Relaxed structures: Ga3Sb2P

Films of Ga3Sb2P with (010) faces were cut to different thicknesses. Each has the bulk's composition, and bare surfaces. Indices refer to the conventional cell of the ordered crystal (Imm2). The in-plane lattice was held at the bulk's, and all atoms relaxed.

Ga3Sb2P (Imm2), relaxed in PBE+D3(BJ) (our DFT code):
{"group": "Imm2", "cell": {"a": 4.171, "b": 12.506, "c": 5.887}, "sites": [["Ga", "2a", 0, 0, 0.9676], ["Ga", "4d", 0, 0.3471, 0.0167], ["P", "2b", 0, 0.5, 0.2525], ["Sb", "4d", 0, 0.1652, 0.2482]]}

Ga3Sb2P (Imm2), relaxed in r2SCAN+D3(BJ) (our DFT code):
{"group": "Imm2", "cell": {"a": 4.153, "b": 12.453, "c": 5.865}, "sites": [["Ga", "2a", 0, 0, 0.9679], ["Ga", "4d", 0, 0.3468, 0.0167], ["P", "2b", 0, 0.5, 0.2516], ["Sb", "4d", 0, 0.1651, 0.2486]]}

The (010) surface of Ga3Sb2P (Imm2), 6.2 Å film, relaxed in r2SCAN (our DFT code):
6
Lattice="4.1747 0 0 0 5.8955 0 0 0 17.1215" pbc="T T F"
Sb 0 4.43 6.208
Ga 2.087 3.075 6.992
P 2.087 1.289 8.561
Ga 0 5.81 8.561
Ga 2.087 3.075 10.129
Sb 0 4.43 10.913

The (010) surface of Ga3Sb2P (Imm2), 6.2 Å film, relaxed in PBEsol (VASP):
6
Lattice="4.1613 0 0 0 5.8734 0 0 0 17.1215" pbc="T T F"
Sb 0 4.423 6.202
Ga 2.081 3.068 7.008
P 2.081 1.27 8.561
Ga 0 5.772 8.561
Ga 2.081 3.068 10.113
Sb 0 4.423 10.919

The (010) surface of Ga3Sb2P (Imm2), 6.2 Å film, relaxed in PBE+D3(BJ) (our DFT code):
6
Lattice="4.1712 0 0 0 5.887 0 0 0 17.1215" pbc="T T F"
Sb 0 4.443 6.179
Ga 2.086 3.066 6.983
P 2.086 1.276 8.561
Ga 0 5.782 8.561
Ga 2.086 3.066 10.139
Sb 0 4.443 10.942

The (010) surface of Ga3Sb2P (Imm2), 12.5 Å film, relaxed in r2SCAN (our DFT code):
12
Lattice="4.1747 0 0 0 5.8955 0 0 0 23.3583" pbc="T T F"
Sb 0 4.474 6.224
Ga 2.087 3.198 7.111
Ga 0 0.074 8.45
P 2.087 1.367 8.56
Ga 2.087 2.748 10.509
Sb 0 4.351 10.573
Sb 2.087 1.404 12.785
Ga 0 5.695 12.85
P 0 4.315 14.798
Ga 2.087 3.022 14.909
Ga 0 0.25 16.247
Sb 2.087 1.527 17.134

The (010) surface of Ga3Sb2P (Imm2), 12.5 Å film, relaxed in PBEsol (VASP):
12
Lattice="4.1613 0 0 0 5.8734 0 0 0 23.3583" pbc="T T F"
Sb 0 4.464 6.236
Ga 2.081 3.199 7.152
Ga 0 0.072 8.458
P 2.081 1.351 8.571
Ga 2.081 2.731 10.508
Sb 0 4.334 10.574
Sb 2.081 1.398 12.785
Ga 0 5.667 12.851
P 0 4.288 14.788
Ga 2.081 3.009 14.9
Ga 0 0.263 16.206
Sb 2.081 1.527 17.123

The (010) surface of Ga3Sb2P (Imm2), 12.5 Å film, relaxed in PBE+D3(BJ) (our DFT code):
12
Lattice="4.1712 0 0 0 5.887 0 0 0 23.3583" pbc="T T F"
Sb 0 4.484 6.192
Ga 2.086 3.198 7.111
Ga 0 0.07 8.44
P 2.086 1.357 8.563
Ga 2.086 2.736 10.509
Sb 0 4.345 10.567
Sb 2.086 1.401 12.792
Ga 0 5.68 12.849
P 0 4.301 14.796
Ga 2.086 3.013 14.918
Ga 0 0.254 16.247
Sb 2.086 1.54 17.166

The (010) surface of Ga3Sb2P (Imm2), 18.7 Å film, relaxed in r2SCAN (our DFT code):
18
Lattice="4.1747 0 0 0 5.8955 0 0 0 29.5952" pbc="T T F"
Sb 0 4.504 6.215
Ga 2.087 3.224 7.095
Ga 0 0.096 8.446
P 2.087 1.393 8.544
Ga 2.087 2.785 10.479
Sb 0 4.384 10.579
Sb 2.087 1.421 12.744
Ga 0 5.733 12.864
Ga 2.087 3.089 14.798
P 0 4.365 14.798
Ga 0 5.733 16.731
Sb 2.087 1.421 16.851
Sb 0 4.384 19.016
Ga 2.087 2.785 19.116
Ga 0 0.096 21.149
P 2.087 1.393 21.051
Ga 2.087 3.224 22.5
Sb 0 4.504 23.381

The (010) surface of Ga3Sb2P (Imm2), 18.7 Å film, relaxed in PBEsol (VASP):
18
Lattice="4.1613 0 0 0 5.8734 0 0 0 29.5952" pbc="T T F"
Sb 0 4.494 6.228
Ga 2.081 3.223 7.135
Ga 0 0.092 8.46
P 2.081 1.376 8.557
Ga 2.081 2.77 10.48
Sb 0 4.368 10.587
Sb 2.081 1.418 12.747
Ga 0 5.709 12.869
Ga 2.081 3.082 14.798
P 0 4.346 14.798
Ga 0 5.709 16.726
Sb 2.081 1.418 16.848
Sb 0 4.368 19.008
Ga 2.081 2.77 19.115
P 2.081 1.376 21.038
Ga 0 0.092 21.135
Ga 2.081 3.223 22.46
Sb 0 4.494 23.367

The (010) surface of Ga3Sb2P (Imm2), 18.7 Å film, relaxed in PBE+D3(BJ) (our DFT code):
18
Lattice="4.1712 0 0 0 5.887 0 0 0 29.5952" pbc="T T F"
Sb 0 4.515 6.185
Ga 2.086 3.223 7.095
Ga 0 0.091 8.441
P 2.086 1.382 8.546
Ga 2.086 2.776 10.477
Sb 0 4.379 10.579
Sb 2.086 1.42 12.746
Ga 0 5.721 12.867
Ga 2.086 3.089 14.798
P 0 4.352 14.798
Ga 0 5.721 16.728
Sb 2.086 1.42 16.849
Sb 0 4.379 19.016
Ga 2.086 2.776 19.118
P 2.086 1.382 21.049
Ga 0 0.091 21.154
Ga 2.086 3.223 22.5
Sb 0 4.515 23.41

The (010) surface of Ga3Sb2P (Imm2), 18.7 Å film, relaxed in r2SCAN+D3(BJ) (our DFT code):
18
Lattice="4.1525 0 0 0 5.8655 0 0 0 29.5952" pbc="T T F"
Sb 0 4.488 6.237
Ga 2.076 3.208 7.121
Ga 0 0.094 8.471
P 2.076 1.384 8.57
Ga 2.076 2.768 10.499
Sb 0 4.362 10.598
Sb 2.076 1.414 12.754
Ga 0 5.702 12.873
Ga 2.076 3.073 14.798
P 0 4.339 14.798
Ga 0 5.702 16.722
Sb 2.076 1.414 16.841
Sb 0 4.362 18.997
Ga 2.076 2.768 19.096
P 2.076 1.384 21.025
Ga 0 0.094 21.124
Ga 2.076 3.208 22.474
Sb 0 4.488 23.358
